Relaxed structures: Nb3Si

In Nb3Si, every Nb atom was replaced by V, Hf or Ta. Each began in the structure of Nb3Si, and the atoms and the lattice relaxed within its symmetry.

Nb3Si (I-4), relaxed in r2SCAN:
{"group": "I-4", "cell": {"a": 10.289, "c": 5.149}, "sites": [["Nb", "8g", 0.0136, 0.1431, 0.7649], ["Nb", "8g", 0.0822, 0.5966, 0.9875], ["Nb", "8g", 0.1929, 0.7166, 0.5037], ["Si", "8g", 0.026, 0.2085, 0.2679]]}

Nb3Si (I-4), relaxed in PBEsol:
{"group": "I-4", "cell": {"a": 10.204, "c": 5.115}, "sites": [["Nb", "8g", 0.0111, 0.644, 0.0148], ["Nb", "8g", 0.082, 0.0948, 0.2378], ["Nb", "8g", 0.1964, 0.2165, 0.7557], ["Si", "8g", 0.0221, 0.7088, 0.5165]]}

Nb3Si (I-4), relaxed in r2SCAN+SOC:
{"group": "I-4", "cell": {"a": 10.293, "c": 5.147}, "sites": [["Nb", "8g", 0.0142, 0.1429, 0.7644], ["Nb", "8g", 0.0823, 0.5969, 0.9875], ["Nb", "8g", 0.1924, 0.7166, 0.5036], ["Si", "8g", 0.0265, 0.2085, 0.2678]]}

Nb3Si (I-4), relaxed in HSE06:
{"group": "I-4", "cell": {"a": 10.256, "c": 5.13}, "sites": [["Nb", "8g", 0.0144, 0.1426, 0.7639], ["Nb", "8g", 0.0825, 0.5973, 0.9858], ["Nb", "8g", 0.1912, 0.7162, 0.5039], ["Si", "8g", 0.0274, 0.2087, 0.2679]]}

V3Si (I-42m), relaxed in r2SCAN:
{"group": "I-42m", "cell": {"a": 9.344, "c": 4.832}, "sites": [["Si", "8g", 0, 0.2878, 0.5], ["V", "8f", 0, 0.3508, 0], ["V", "8i", 0.0827, 0.0827, 0.2295], ["V", "8i", 0.2178, 0.2178, 0.7686]]}

V3Si (I-42m), relaxed in PBEsol:
{"group": "I-42m", "cell": {"a": 9.295, "c": 4.805}, "sites": [["Si", "8g", 0, 0.2877, 0.5], ["V", "8f", 0, 0.3508, 0], ["V", "8i", 0.082, 0.082, 0.2297], ["V", "8i", 0.2175, 0.2175, 0.7701]]}

V3Si (I-42m), relaxed in HSE06:
{"group": "I-42m", "cell": {"a": 9.274, "c": 4.82}, "sites": [["Si", "8g", 0, 0.2878, 0.5], ["V", "8f", 0, 0.3501, 0], ["V", "8i", 0.0818, 0.0818, 0.2296], ["V", "8i", 0.2208, 0.2208, 0.7675]]}

Hf3Si (I-4), relaxed in r2SCAN:
{"group": "I-4", "cell": {"a": 10.862, "c": 5.381}, "sites": [["Hf", "8g", 0.0286, 0.1387, 0.7697], ["Hf", "8g", 0.0832, 0.6089, 0.9808], ["Hf", "8g", 0.182, 0.716, 0.4978], ["Si", "8g", 0.0399, 0.2056, 0.2785]]}

Hf3Si (I-4), relaxed in PBEsol:
{"group": "I-4", "cell": {"a": 10.777, "c": 5.325}, "sites": [["Hf", "8g", 0.028, 0.1385, 0.7707], ["Hf", "8g", 0.0819, 0.6091, 0.9813], ["Hf", "8g", 0.1823, 0.7167, 0.4994], ["Si", "8g", 0.0395, 0.2064, 0.2789]]}

Hf3Si (I-4), relaxed in HSE06:
{"group": "I-4", "cell": {"a": 10.894, "c": 5.415}, "sites": [["Hf", "8g", 0.0292, 0.1396, 0.769], ["Hf", "8g", 0.0851, 0.6088, 0.976], ["Hf", "8g", 0.1817, 0.7151, 0.496], ["Si", "8g", 0.04, 0.2052, 0.2781]]}

Ta3Si (I-4), relaxed in r2SCAN:
{"group": "I-4", "cell": {"a": 10.255, "c": 5.116}, "sites": [["Si", "8g", 0.031, 0.2083, 0.2654], ["Ta", "8g", 0.0188, 0.142, 0.7587], ["Ta", "8g", 0.0841, 0.6006, 0.9855], ["Ta", "8g", 0.1866, 0.716, 0.5029]]}

Ta3Si (I-4), relaxed in PBEsol:
{"group": "I-4", "cell": {"a": 10.205, "c": 5.091}, "sites": [["Si", "8g", 0.0299, 0.2083, 0.2661], ["Ta", "8g", 0.0179, 0.1426, 0.7608], ["Ta", "8g", 0.0839, 0.6004, 0.9846], ["Ta", "8g", 0.1876, 0.7158, 0.5034]]}

Ta3Si (I-4), relaxed in r2SCAN+SOC:
{"group": "I-4", "cell": {"a": 10.255, "c": 5.111}, "sites": [["Si", "8g", 0.0311, 0.7083, 0.5155], ["Ta", "8g", 0.0191, 0.6418, 0.0087], ["Ta", "8g", 0.0841, 0.1008, 0.2354], ["Ta", "8g", 0.1864, 0.2159, 0.7527]]}

Ta3Si (I-4), relaxed in HSE06:
{"group": "I-4", "cell": {"a": 10.256, "c": 5.115}, "sites": [["Si", "8g", 0.032, 0.2084, 0.2646], ["Ta", "8g", 0.0197, 0.1417, 0.7565], ["Ta", "8g", 0.0842, 0.6007, 0.9855], ["Ta", "8g", 0.1853, 0.716, 0.5032]]}

V3Si (I-4), held on the lattice of Nb3Si, relaxed in r2SCAN:
{"group": "I-4", "cell": {"a": 10.291, "c": 5.148}, "sites": [["Si", "8g", 0.0352, 0.7131, 0.5052], ["V", "8g", 0.0132, 0.6532, 0.9896], ["V", "8g", 0.0823, 0.0978, 0.2013], ["V", "8g", 0.1713, 0.2143, 0.7869]]}

V3Si (I-4), held on the lattice of Nb3Si, relaxed in PBEsol:
{"group": "I-4", "cell": {"a": 10.204, "c": 5.115}, "sites": [["Si", "8g", 0.0299, 0.2122, 0.2589], ["V", "8g", 0.0114, 0.1525, 0.7496], ["V", "8g", 0.082, 0.5965, 0.9551], ["V", "8g", 0.1796, 0.7123, 0.5323]]}

V3Si (I-4), held on the lattice of Nb3Si, relaxed in HSE06:
{"group": "I-4", "cell": {"a": 10.258, "c": 5.129}, "sites": [["Si", "8g", 0.0385, 0.2128, 0.2524], ["V", "8g", 0.012, 0.158, 0.7344], ["V", "8g", 0.0856, 0.5993, 0.9369], ["V", "8g", 0.1631, 0.7139, 0.5515]]}
